Relaxed structures: InGaSeTe

Biaxial strain was applied to InGaSeTe in the (100) plane. Positive strain is tensile. Indices refer to the conventional cell of the ordered crystal (Cm). On the hexagonal axes of the simpler crystal in which Se and Te aren't told apart, (100) is of the type {0001}. The atoms and the rest of the lattice relaxed, so that the only stress is the imposed one.

InGaSeTe (Cm), relaxed in PBE+D3(BJ) (GPAW):
{"group": "Cm", "cell": {"a": 16.783, "b": 4.056, "c": 6.963, "beta": 96.33}, "sites": [["Ga", "2a", 0.1656, 0.5, 0.5416], ["Ga", "2a", 0.1662, 0, 0.0572], ["In", "2a", 0.0091, 0.5, 0.508], ["In", "2a", 0.0094, 0, 0.0071], ["Se", "2a", 0.2308, 0, 0.4015], ["Se", "2a", 0.4337, 0, 0.8209], ["Te", "2a", 0.2431, 0.5, 0.9031], ["Te", "2a", 0.4154, 0.5, 0.3183]]}

InGaSeTe (Cm), -1.5% biaxial strain in the (100) plane, relaxed in PBE+D3(BJ) (GPAW):
{"group": "Cm", "cell": {"a": 16.957, "b": 3.995, "c": 6.858, "beta": 96.05}, "sites": [["Ga", "2a", 0.3349, 0.5, 0.9439], ["Ga", "2a", 0.3351, 0, 0.4585], ["In", "2a", 0.4897, 0, 0.4925], ["In", "2a", 0.4898, 0.5, 0.9915], ["Se", "2a", 0.0663, 0.5, 0.1787], ["Se", "2a", 0.2692, 0.5, 0.5993], ["Te", "2a", 0.0849, 0, 0.6805], ["Te", "2a", 0.2569, 0, 0.0975]]}

InGaSeTe (Cm), -0.75% biaxial strain in the (100) plane, relaxed in PBE+D3(BJ) (GPAW):
{"group": "Cm", "cell": {"a": 16.873, "b": 4.026, "c": 6.91, "beta": 96.19}, "sites": [["Ga", "2a", 0.1652, 0.5, 0.5416], ["Ga", "2a", 0.1656, 0, 0.0566], ["In", "2a", 0.0097, 0.5, 0.5078], ["In", "2a", 0.0097, 0, 0.0077], ["Se", "2a", 0.2307, 0, 0.4011], ["Se", "2a", 0.4337, 0, 0.8211], ["Te", "2a", 0.2431, 0.5, 0.9028], ["Te", "2a", 0.4154, 0.5, 0.319]]}

InGaSeTe (Cm), +0.75% biaxial strain in the (100) plane, relaxed in PBE+D3(BJ) (GPAW):
{"group": "Cm", "cell": {"a": 16.69, "b": 4.087, "c": 7.015, "beta": 96.44}, "sites": [["Ga", "2a", 0.3334, 0.5, 0.9424], ["Ga", "2a", 0.3339, 0, 0.4583], ["In", "2a", 0.4912, 0.5, 0.9938], ["In", "2a", 0.4914, 0, 0.4917], ["Se", "2a", 0.0664, 0.5, 0.1793], ["Se", "2a", 0.2694, 0.5, 0.5985], ["Te", "2a", 0.0843, 0, 0.6818], ["Te", "2a", 0.2569, 0, 0.0965]]}

InGaSeTe (Cm), +1.5% biaxial strain in the (100) plane, relaxed in PBE+D3(BJ) (GPAW):
{"group": "Cm", "cell": {"a": 16.59, "b": 4.117, "c": 7.067, "beta": 96.57}, "sites": [["Ga", "2a", 0.3327, 0.5, 0.942], ["Ga", "2a", 0.3334, 0, 0.4583], ["In", "2a", 0.4917, 0.5, 0.9944], ["In", "2a", 0.4921, 0, 0.4914], ["Se", "2a", 0.0665, 0.5, 0.1794], ["Se", "2a", 0.2694, 0.5, 0.5984], ["Te", "2a", 0.0843, 0, 0.6822], ["Te", "2a", 0.2569, 0, 0.0963]]}

InGaSeTe (Cm), +1.5% biaxial strain in the (100) plane, other dimensions held, relaxed in PBE+D3(BJ) (GPAW):
{"group": "Cm", "cell": {"a": 16.791, "b": 4.117, "c": 7.067, "beta": 96.41}, "sites": [["Ga", "2a", 0.3336, 0.5, 0.9424], ["Ga", "2a", 0.3343, 0, 0.4585], ["In", "2a", 0.4909, 0.5, 0.9939], ["In", "2a", 0.4914, 0, 0.4913], ["Se", "2a", 0.0649, 0.5, 0.1785], ["Se", "2a", 0.2707, 0.5, 0.5994], ["Te", "2a", 0.0828, 0, 0.6815], ["Te", "2a", 0.2583, 0, 0.0969]]}
